Computed properties of Mn2Fe4AlIn5 (I4/mmm)

This crystal was derived from MnFe2Al3 (P4/mmm) by replacing 83.3% of the Al by In in an ordered pattern.

Method
Structure relaxed by PBEsol in a DFT program. Relaxed separately: the hybrid HSE12 and the machine-learned potential MACE-MPA-0.

Computing times, on virtual CPUs of a shared AMD EPYC server
Method | k-points | One run
PBEsol | 8×8×8 | 2.1 min on 1 CPU
r2SCAN | 8×8×8 | 79 s on 2 CPUs
HSE12 | 8×8×8 | 2 min on 16 CPUs
MACE-MPA-0 | n/a | under 1 s on 1 CPU
PBEsol+DMFT (w2dynamics) | 8×8×8 | not given
One run is the wall time to compute the 12-atom cell from scratch, at fixed geometry with those k-points, plus any analysis of its bands, orbitals and charges, which differs between methods. DMFT's k-points and times are for primitive cells, which can have fewer atoms, and one run covers its bands and all the iterations of its loop.

PBEsol: This metal's shear constants change too much with the k-mesh or smearing to give. The formation energy's elemental references include antiferromagnetic fcc Mn. HSE12 tends to make a metal's bands too wide and its moments too large, so a GGA is often nearer to measurement. HSE12 is a refit of the screened hybrid HSE06, with more exact exchange. The density of states is a broadened average over interpolated bands, and can be 20% or more from the value at the Fermi level itself. The spins were started parallel, and another order may lie lower.

Structure
{"space_group": "I4/mmm (No. 139)", "abc_angstrom": [4.498, 4.498, 18.263], "angles": [90, 90, 90], "sites": [["In", "2b", 0, 0, 0.5], ["Al", "2a", 0, 0, 0], ["In", "4e", 0, 0, 0.3391], ["In", "4e", 0, 0, 0.1573], ["Mn", "4d", 0, 0.5, 0.25], ["Fe", "8g", 0, 0.5, 0.0702]]}

Stability
At 0 K, PBEsol finds it unstable, with imaginary vibration at the zone centre (down to 34i cm⁻¹). In PBEsol it is unstable against its elements.

Properties
Property | PBEsol | HSE12 | MACE-MPA-0
Formation energy (eV/atom) | 0.223 | n/a | 0.187
Spin moment per atom (μB) | 1.17 | 1.71 | n/a
Volume per atom (Å³) | 15.40 | n/a | 16.32
Bulk modulus (GPa) | 102 | n/a | n/a
Density of states within 0.4 eV of E_F (states/eV per atom) | 0.96 | 0.22 | n/a

It has no band gap in PBEsol, and the states at the Fermi level are mainly Fe d and Mn d. It has none in HSE12 either. Dynamical mean-field theory (PBEsol+DMFT in w2dynamics; U = 6.6 eV and J = 0.82 eV on Fe d; U = 6 eV and J = 0.76 eV on Mn d) describes the paramagnet at 600 K. Such results depend on U and J. The paramagnet is a bad metal, in which d electrons of Mn scatter too strongly to form quasiparticles, so it has no mass enhancement. It has unscreened d moments of up to 3.2 μB.